Relaxed structures: Pt5S4Se6

One point defect at a time was put into Pt5S4Se6: Se vacancy (site 3 of 3); Pt vacancy (site 3 of 3); Pt interstitial. The perfect cell has 60 atoms. Its lattice was held, and the atoms relaxed.

A neutral Se vacancy (site 3 of 3) in Pt5S4Se6 (P-3m1), 60-atom cell, relaxed in r2SCAN+D3(BJ):
{"group": "P3m1", "cell": {"a": 7.301, "c": 26.15}, "sites": [["Pt", "1b", "1/3", "2/3", 0.0057], ["Pt", "1b", "1/3", "2/3", 0.2085], ["Pt", "1b", "1/3", "2/3", 0.4038], ["Pt", "1b", "1/3", "2/3", 0.5909], ["Pt", "1b", "1/3", "2/3", 0.7915], ["Pt", "3d", 0.3333, 0.1666, 0.4045], ["Pt", "3d", 0.3333, 0.1667, 0.5908], ["Pt", "3d", 0.3334, 0.1667, 0.7915], ["Pt", "3d", 0.3334, 0.1667, 0.0045], ["Pt", "3d", 0.3349, 0.1675, 0.2073], ["S", "1a", 0, 0, 0.4493], ["S", "1a", 0, 0, 0.6357], ["S", "1c", "2/3", "1/3", 0.3598], ["S", "1c", "2/3", "1/3", 0.5459], ["S", "3d", 0.0017, 0.5009, 0.449], ["S", "3d", 0.1655, 0.331, 0.3591], ["S", "3d", 0.1667, 0.3334, 0.546], ["S", "3d", 0.5, 0.0001, 0.6358], ["Se", "1a", 0, 0, 0.0555], ["Se", "1a", 0, 0, 0.8429], ["Se", "1c", "2/3", "1/3", 0.1562], ["Se", "1c", "2/3", "1/3", 0.7404], ["Se", "1c", "2/3", "1/3", 0.9529], ["Se", "3d", 0, 0.5, 0.8428], ["Se", "3d", 0.1649, 0.3298, 0.1586], ["Se", "3d", 0.1666, 0.3333, 0.7403], ["Se", "3d", 0.1675, 0.3351, 0.9536], ["Se", "3d", 0.5006, 0.0011, 0.2596], ["Se", "3d", 0.5016, 0.0032, 0.0562]]}

A neutral Se vacancy (site 3 of 3) in Pt5S4Se6 (P-3m1), 60-atom cell, relaxed in rVV10:
{"group": "P3m1", "cell": {"a": 7.478, "c": 25.67}, "sites": [["Pt", "1b", "1/3", "2/3", 0.0032], ["Pt", "1b", "1/3", "2/3", 0.2088], ["Pt", "1b", "1/3", "2/3", 0.4046], ["Pt", "1b", "1/3", "2/3", 0.5927], ["Pt", "1b", "1/3", "2/3", 0.7915], ["Pt", "3d", 0.3333, 0.1666, 0.4051], ["Pt", "3d", 0.3333, 0.1667, 0.5927], ["Pt", "3d", 0.3334, 0.1667, 0.0021], ["Pt", "3d", 0.3334, 0.1667, 0.7915], ["Pt", "3d", 0.335, 0.1675, 0.2074], ["S", "1a", 0, 0, 0.4512], ["S", "1a", 0, 0, 0.6389], ["S", "1c", "2/3", "1/3", 0.3589], ["S", "1c", "2/3", "1/3", 0.5463], ["S", "3d", 0.0015, 0.5008, 0.451], ["S", "3d", 0.1658, 0.3317, 0.3582], ["S", "3d", 0.1667, 0.3334, 0.5464], ["S", "3d", 0.5, 0.0001, 0.639], ["Se", "1a", 0, 0, 0.0552], ["Se", "1a", 0, 0, 0.8448], ["Se", "1c", "2/3", "1/3", 0.1534], ["Se", "1c", "2/3", "1/3", 0.7385], ["Se", "1c", "2/3", "1/3", 0.9487], ["Se", "3d", 0.1646, 0.3293, 0.1573], ["Se", "3d", 0.1666, 0.3333, 0.7385], ["Se", "3d", 0.1673, 0.3346, 0.9494], ["Se", "3d", 0.5, 0, 0.8446], ["Se", "3d", 0.5009, 0.0018, 0.2614], ["Se", "3d", 0.5018, 0.0036, 0.0558]]}

A neutral Pt vacancy (site 3 of 3) in Pt5S4Se6 (P-3m1), 60-atom cell, relaxed in r2SCAN+D3(BJ):
{"group": "P3m1", "cell": {"a": 7.301, "c": 26.15}, "sites": [["Pt", "1a", 0, 0, 0.0061], ["Pt", "1a", 0, 0, 0.2242], ["Pt", "1a", 0, 0, 0.5804], ["Pt", "1a", 0, 0, 0.7824], ["Pt", "3d", 0.0006, 0.5003, 0.407], ["Pt", "3d", 0.0016, 0.5008, 0.225], ["Pt", "3d", 0.5, 0, 0.006], ["Pt", "3d", 0.5, 0, 0.7825], ["Pt", "3d", 0.5007, 0.0014, 0.5799], ["S", "1b", "1/3", "2/3", 0.3626], ["S", "1b", "1/3", "2/3", 0.5302], ["S", "1c", "2/3", "1/3", 0.4512], ["S", "1c", "2/3", "1/3", 0.627], ["S", "3d", 0.1683, 0.3366, 0.6243], ["S", "3d", 0.1778, 0.3557, 0.4541], ["S", "3d", 0.3339, 0.1669, 0.5361], ["S", "3d", 0.3525, 0.1762, 0.3599], ["Se", "1b", "1/3", "2/3", 0.1716], ["Se", "1b", "1/3", "2/3", 0.7313], ["Se", "1b", "1/3", "2/3", 0.9545], ["Se", "1c", "2/3", "1/3", 0.0574], ["Se", "1c", "2/3", "1/3", 0.2792], ["Se", "1c", "2/3", "1/3", 0.8341], ["Se", "3d", 0.1663, 0.3326, 0.275], ["Se", "3d", 0.1666, 0.3332, 0.834], ["Se", "3d", 0.1668, 0.3335, 0.0575], ["Se", "3d", 0.3332, 0.1666, 0.9545], ["Se", "3d", 0.3336, 0.1668, 0.7312], ["Se", "3d", 0.3359, 0.1679, 0.1735]]}

A neutral Pt vacancy (site 3 of 3) in Pt5S4Se6 (P-3m1), 60-atom cell, relaxed in rVV10:
{"group": "P3m1", "cell": {"a": 7.478, "c": 25.67}, "sites": [["Pt", "1a", 0, 0, 0.0036], ["Pt", "1a", 0, 0, 0.216], ["Pt", "1a", 0, 0, 0.587], ["Pt", "1a", 0, 0, 0.7876], ["Pt", "3d", 0, 0.5, 0.7877], ["Pt", "3d", 0.0006, 0.5003, 0.406], ["Pt", "3d", 0.0023, 0.5011, 0.2164], ["Pt", "3d", 0.5, 0.0001, 0.0034], ["Pt", "3d", 0.5008, 0.0017, 0.5869], ["S", "1b", "1/3", "2/3", 0.36], ["S", "1b", "1/3", "2/3", 0.5357], ["S", "1c", "2/3", "1/3", 0.4518], ["S", "1c", "2/3", "1/3", 0.6357], ["S", "3d", 0.1681, 0.3363, 0.6323], ["S", "3d", 0.1765, 0.3529, 0.4541], ["S", "3d", 0.3343, 0.1672, 0.5411], ["S", "3d", 0.3519, 0.176, 0.3574], ["Se", "1b", "1/3", "2/3", 0.1606], ["Se", "1b", "1/3", "2/3", 0.7345], ["Se", "1b", "1/3", "2/3", 0.95], ["Se", "1c", "2/3", "1/3", 0.0567], ["Se", "1c", "2/3", "1/3", 0.2735], ["Se", "1c", "2/3", "1/3", 0.841], ["Se", "3d", 0.1666, 0.3331, 0.2688], ["Se", "3d", 0.1666, 0.3332, 0.8409], ["Se", "3d", 0.167, 0.334, 0.0568], ["Se", "3d", 0.3331, 0.1665, 0.9501], ["Se", "3d", 0.3339, 0.167, 0.7345], ["Se", "3d", 0.3358, 0.1679, 0.1636]]}

A neutral Pt interstitial in Pt5S4Se6 (P-3m1), 60-atom cell, relaxed in r2SCAN+D3(BJ):
{"group": "P3m1", "cell": {"a": 7.301, "c": 26.15}, "sites": [["Pt", "1a", 0, 0, 0.0101], ["Pt", "1a", 0, 0, 0.2135], ["Pt", "1a", 0, 0, 0.4074], ["Pt", "1a", 0, 0, 0.5893], ["Pt", "1a", 0, 0, 0.7797], ["Pt", "1a", 0, 0, 0.8949], ["Pt", "3d", 0, 0.5, 0.5893], ["Pt", "3d", 0.0044, 0.5022, 0.0073], ["Pt", "3d", 0.5, 0, 0.4074], ["Pt", "3d", 0.5, 0, 0.2135], ["Pt", "3d", 0.5022, 0.0043, 0.7825], ["S", "1b", "1/3", "2/3", 0.3626], ["S", "1b", "1/3", "2/3", 0.5446], ["S", "1c", "2/3", "1/3", 0.4521], ["S", "1c", "2/3", "1/3", 0.634], ["S", "3d", 0.1665, 0.3331, 0.6342], ["S", "3d", 0.1667, 0.3333, 0.4521], ["S", "3d", 0.3332, 0.1666, 0.5445], ["S", "3d", 0.3333, 0.1667, 0.3626], ["Se", "1b", "1/3", "2/3", 0.1625], ["Se", "1b", "1/3", "2/3", 0.733], ["Se", "1b", "1/3", "2/3", 0.9548], ["Se", "1c", "2/3", "1/3", 0.0569], ["Se", "1c", "2/3", "1/3", 0.2645], ["Se", "1c", "2/3", "1/3", 0.8351], ["Se", "3d", 0.1664, 0.3327, 0.8347], ["Se", "3d", 0.1666, 0.3332, 0.2645], ["Se", "3d", 0.1672, 0.3344, 0.0596], ["Se", "3d", 0.3326, 0.1663, 0.9551], ["Se", "3d", 0.3332, 0.1666, 0.1623], ["Se", "3d", 0.3344, 0.1672, 0.7305]]}

A neutral Pt interstitial in Pt5S4Se6 (P-3m1), 60-atom cell, relaxed in rVV10:
{"group": "P3m1", "cell": {"a": 7.478, "c": 25.67}, "sites": [["Pt", "1a", 0, 0, 0.0127], ["Pt", "1a", 0, 0, 0.2135], ["Pt", "1a", 0, 0, 0.4063], ["Pt", "1a", 0, 0, 0.5888], ["Pt", "1a", 0, 0, 0.7787], ["Pt", "1a", 0, 0, 0.8957], ["Pt", "3d", 0, 0.5, 0.2133], ["Pt", "3d", 0.0052, 0.5026, 0.0097], ["Pt", "3d", 0.5, 0, 0.4063], ["Pt", "3d", 0.5, 0.0001, 0.589], ["Pt", "3d", 0.5025, 0.005, 0.7816], ["S", "1b", "1/3", "2/3", 0.3602], ["S", "1b", "1/3", "2/3", 0.543], ["S", "1c", "2/3", "1/3", 0.4525], ["S", "1c", "2/3", "1/3", 0.635], ["S", "3d", 0.1664, 0.3328, 0.6351], ["S", "3d", 0.1667, 0.3334, 0.4525], ["S", "3d", 0.3333, 0.1667, 0.5427], ["S", "3d", 0.3334, 0.1667, 0.3602], ["Se", "1b", "1/3", "2/3", 0.1606], ["Se", "1b", "1/3", "2/3", 0.7305], ["Se", "1b", "1/3", "2/3", 0.9549], ["Se", "1c", "2/3", "1/3", 0.0608], ["Se", "1c", "2/3", "1/3", 0.266], ["Se", "1c", "2/3", "1/3", 0.8364], ["Se", "3d", 0.1667, 0.3333, 0.2662], ["Se", "3d", 0.167, 0.334, 0.0637], ["Se", "3d", 0.168, 0.336, 0.8357], ["Se", "3d", 0.333, 0.1665, 0.1605], ["Se", "3d", 0.3341, 0.1671, 0.7278], ["Se", "3d", 0.3359, 0.1679, 0.9554]]}
